Relaxed structures: Ga6P5N

In Ga6P5N, one Ga atom in 18 (site 2 of 4) was replaced by Zn, Cd or Sn. All runs used one cell of 36 atoms, in which the atoms and the lattice relaxed.

Zn substituting for Ga (site 2 of 4) in Ga6P5N (Cm), 1 in 18, relaxed in PBEsol:
36
Lattice="-3.7176 4.2649 6.2028 1.8347 -5.352 6.2028 7.4038 4.2746 6.1768" pbc="T T T"
N 0.062 0.036 0.997
Ga 1.774 -0.976 4.29
Ga 0.041 2.024 4.29
Ga 3.656 2.111 4.298
P 1.848 1.067 5.435
N 1.847 1.067 7.218
P -0.001 -2.172 7.269
P 3.679 -2.115 7.261
P -1.881 1.085 7.269
P 5.567 1.064 7.267
P 0.008 4.243 7.261
P 3.705 4.289 7.267
Ga 1.873 -3.49 8.049
Ga 0.19 0.109 8.029
Ga 3.497 0.164 8.041
Ga 1.891 2.947 8.041
Zn 5.771 3.332 7.966
Ga -2.085 3.367 8.049
Ga 5.45 3.147 10.393
Ga 7.451 -0.099 10.489
Ga -0.071 -0.041 10.482
Ga 3.627 0.105 10.482
Ga 1.905 3.089 10.482
Ga 3.64 6.502 10.489
P 1.829 -1.12 11.289
P 5.498 -1.052 11.3
P -0.055 2.144 11.289
P 7.361 2.106 11.272
P 1.838 5.287 11.3
P 5.505 5.322 11.272
P 3.701 2.137 11.652
N 3.673 2.121 13.434
Ga 2.021 1.167 14.238
Ga 5.315 1.202 14.249
Ga 3.698 4.002 14.249
P 5.546 3.202 17.824

Cd substituting for Ga (site 2 of 4) in Ga6P5N (Cm), 1 in 18, relaxed in PBEsol:
36
Lattice="-3.7382 4.2795 6.2219 1.8371 -5.3771 6.2219 7.4507 4.3016 6.1909" pbc="T T T"
N 0.17 0.098 0.942
Ga 1.781 -0.977 4.293
Ga 0.044 2.031 4.293
Ga 3.673 2.121 4.314
P 1.856 1.072 5.438
P 5.579 0.954 7.25
N 1.846 1.066 7.223
P 3.616 4.354 7.25
P -0.001 -2.192 7.306
P 3.699 -2.122 7.273
P -1.898 1.095 7.306
P 0.011 4.265 7.273
Ga 0.186 0.107 8.039
Ga 1.906 -3.491 8.058
Ga 3.485 0.149 8.053
Ga 1.871 2.943 8.053
Cd 5.792 3.344 8.066
Ga -2.071 3.396 8.058
Ga 7.497 -0.091 10.524
Ga -0.048 -0.028 10.488
Ga 3.641 0.113 10.499
Ga 1.918 3.097 10.499
Ga 3.67 6.538 10.524
Ga 5.472 3.159 10.591
P 1.844 -1.126 11.313
P 5.523 -1.049 11.307
P 7.425 2.117 11.319
P -0.053 2.16 11.313
P 1.853 5.308 11.307
P 5.545 5.372 11.319
P 3.696 2.134 11.719
N 3.672 2.12 13.498
Ga 2.019 1.166 14.289
Ga 5.332 1.217 14.295
Ga 3.72 4.009 14.295
P 5.617 3.243 17.837

Sn substituting for Ga (site 2 of 4) in Ga6P5N (Cm), 1 in 18, relaxed in PBEsol:
36
Lattice="-3.7847 4.2877 6.2299 1.8209 -5.4214 6.2299 7.4076 4.2768 6.1398" pbc="T T T"
N 0.092 0.053 0.969
Ga 1.786 -0.987 4.287
Ga 0.039 2.041 4.287
Ga 3.624 2.092 4.267
P 1.829 1.056 5.427
P 5.524 0.921 7.198
N 1.8 1.039 7.23
P 3.559 4.323 7.198
P -0.036 -2.211 7.303
P 3.677 -2.169 7.251
P -1.933 1.075 7.303
P -0.04 4.269 7.251
Ga 0.139 0.08 8.047
Ga 1.872 -3.511 8.064
Ga 3.414 0.102 8.052
Ga 1.796 2.905 8.052
Sn 5.739 3.313 8.091
Ga -2.105 3.377 8.064
Ga -0.1 -0.058 10.492
Ga 7.455 -0.146 10.472
Ga 3.603 0.049 10.499
Ga 1.844 3.096 10.499
Ga 3.601 6.53 10.472
Ga 5.426 3.133 10.703
P 5.491 -1.124 11.243
P 1.772 5.317 11.243
P 1.785 -1.166 11.288
P -0.118 2.129 11.288
P 7.393 2.06 11.254
P 5.48 5.373 11.254
P 3.6 2.079 11.688
N 3.604 2.081 13.482
Ga 1.94 1.12 14.278
Ga 5.265 1.183 14.264
Ga 3.657 3.968 14.264
P 5.513 3.183 17.769
